Relaxed structures: In6GaBi

In In6GaBi, one In atom in 24 (next to 4 Ga and 8 In) was replaced by Mg, Hg or Pb. All runs used one cell of 32 atoms, in which the atoms and the lattice relaxed.

In6GaBi (P4/mmm), relaxed in r2SCAN:
{"group": "P4/mmm", "cell": {"a": 4.914, "c": 8.707}, "sites": [["Bi", "1d", 0.5, 0.5, 0.5], ["Ga", "1c", 0.5, 0.5, 0], ["In", "1a", 0, 0, 0], ["In", "1b", 0, 0, 0.5], ["In", "4i", 0, 0.5, 0.2332]]}

In6GaBi (P4/mmm), relaxed in PBEsol:
{"group": "P4/mmm", "cell": {"a": 4.868, "c": 8.607}, "sites": [["Bi", "1d", 0.5, 0.5, 0.5], ["Ga", "1c", 0.5, 0.5, 0], ["In", "1a", 0, 0, 0], ["In", "1b", 0, 0, 0.5], ["In", "4i", 0, 0.5, 0.2341]]}

In6GaBi (P4/mmm), relaxed in r2SCAN+SOC:
{"group": "P4/mmm", "cell": {"a": 4.906, "c": 8.764}, "sites": [["Bi", "1d", 0.5, 0.5, 0.5], ["Ga", "1c", 0.5, 0.5, 0], ["In", "1a", 0, 0, 0], ["In", "1b", 0, 0, 0.5], ["In", "4i", 0, 0.5, 0.2311]]}

Mg substituting for In (next to 4 Ga and 8 In) in In6GaBi (P4/mmm), 1 in 24, relaxed in r2SCAN:
{"group": "I4/mmm", "cell": {"a": 9.78, "c": 17.465}, "sites": [["Bi", "8f", 0.25, 0.25, 0.25], ["Ga", "8h", 0.234, 0.234, 0], ["In", "2b", 0, 0, 0.5], ["In", "4c", 0, 0.5, 0], ["In", "4d", 0, 0.5, 0.25], ["In", "4e", 0, 0, 0.2533], ["In", "16n", 0, 0.2471, 0.1184], ["In", "16n", 0, 0.2506, 0.3861], ["Mg", "2a", 0, 0, 0]]}

Mg substituting for In (next to 4 Ga and 8 In) in In6GaBi (P4/mmm), 1 in 24, relaxed in PBEsol:
{"group": "I4/mmm", "cell": {"a": 9.685, "c": 17.28}, "sites": [["Bi", "8f", 0.25, 0.25, 0.25], ["Ga", "8h", 0.2423, 0.2423, 0], ["In", "2b", 0, 0, 0.5], ["In", "4c", 0, 0.5, 0], ["In", "4d", 0, 0.5, 0.25], ["In", "4e", 0, 0, 0.2526], ["In", "16n", 0, 0.2466, 0.1175], ["In", "16n", 0, 0.251, 0.3843], ["Mg", "2a", 0, 0, 0]]}

Hg substituting for In (next to 4 Ga and 8 In) in In6GaBi (P4/mmm), 1 in 24, relaxed in r2SCAN:
{"group": "I4/mmm", "cell": {"a": 9.824, "c": 17.379}, "sites": [["Bi", "8f", 0.25, 0.25, 0.25], ["Ga", "8h", 0.2436, 0.2436, 0.5], ["Hg", "2a", 0, 0, 0], ["In", "2b", 0, 0, 0.5], ["In", "4c", 0, 0.5, 0], ["In", "4d", 0, 0.5, 0.25], ["In", "4e", 0, 0, 0.2496], ["In", "16n", 0, 0.2454, 0.1133], ["In", "16n", 0, 0.2518, 0.3819]]}

Hg substituting for In (next to 4 Ga and 8 In) in In6GaBi (P4/mmm), 1 in 24, relaxed in PBEsol:
{"group": "I4/mmm", "cell": {"a": 9.724, "c": 17.182}, "sites": [["Bi", "8f", 0.25, 0.25, 0.25], ["Ga", "8h", 0.2468, 0.2468, 0.5], ["Hg", "2a", 0, 0, 0], ["In", "2b", 0, 0, 0.5], ["In", "4c", 0, 0.5, 0], ["In", "4d", 0, 0.5, 0.25], ["In", "4e", 0, 0, 0.2501], ["In", "16n", 0, 0.2457, 0.1144], ["In", "16n", 0, 0.2515, 0.3822]]}

Pb substituting for In (next to 4 Ga and 8 In) in In6GaBi (P4/mmm), 1 in 24, relaxed in r2SCAN:
{"group": "I4/mmm", "cell": {"a": 9.811, "c": 17.634}, "sites": [["Bi", "8f", 0.25, 0.25, 0.25], ["Ga", "8h", 0.2462, 0.2462, 0.5], ["In", "2b", 0, 0, 0.5], ["In", "4c", 0, 0.5, 0], ["In", "4d", 0, 0.5, 0.25], ["In", "4e", 0, 0, 0.2493], ["In", "16n", 0, 0.2485, 0.3827], ["In", "16n", 0, 0.2563, 0.1183], ["Pb", "2a", 0, 0, 0]]}

Pb substituting for In (next to 4 Ga and 8 In) in In6GaBi (P4/mmm), 1 in 24, relaxed in PBEsol:
{"group": "I4/mmm", "cell": {"a": 9.753, "c": 17.291}, "sites": [["Bi", "8f", 0.25, 0.25, 0.25], ["Ga", "8h", 0.2488, 0.2488, 0.5], ["In", "2b", 0, 0, 0.5], ["In", "4c", 0, 0.5, 0], ["In", "4d", 0, 0.5, 0.25], ["In", "4e", 0, 0, 0.2493], ["In", "16n", 0, 0.2485, 0.3825], ["In", "16n", 0, 0.2557, 0.119], ["Pb", "2a", 0, 0, 0]]}

Pb substituting for In (next to 4 Ga and 8 In) in In6GaBi (P4/mmm), 1 in 24, relaxed in r2SCAN+SOC:
{"group": "I4/mmm", "cell": {"a": 9.829, "c": 17.625}, "sites": [["Bi", "8f", 0.25, 0.25, 0.25], ["Ga", "8h", 0.246, 0.246, 0.5], ["In", "2b", 0, 0, 0.5], ["In", "4c", 0, 0.5, 0], ["In", "4d", 0, 0.5, 0.25], ["In", "4e", 0, 0, 0.2495], ["In", "16n", 0, 0.2483, 0.3835], ["In", "16n", 0, 0.2563, 0.1172], ["Pb", "2a", 0, 0, 0]]}
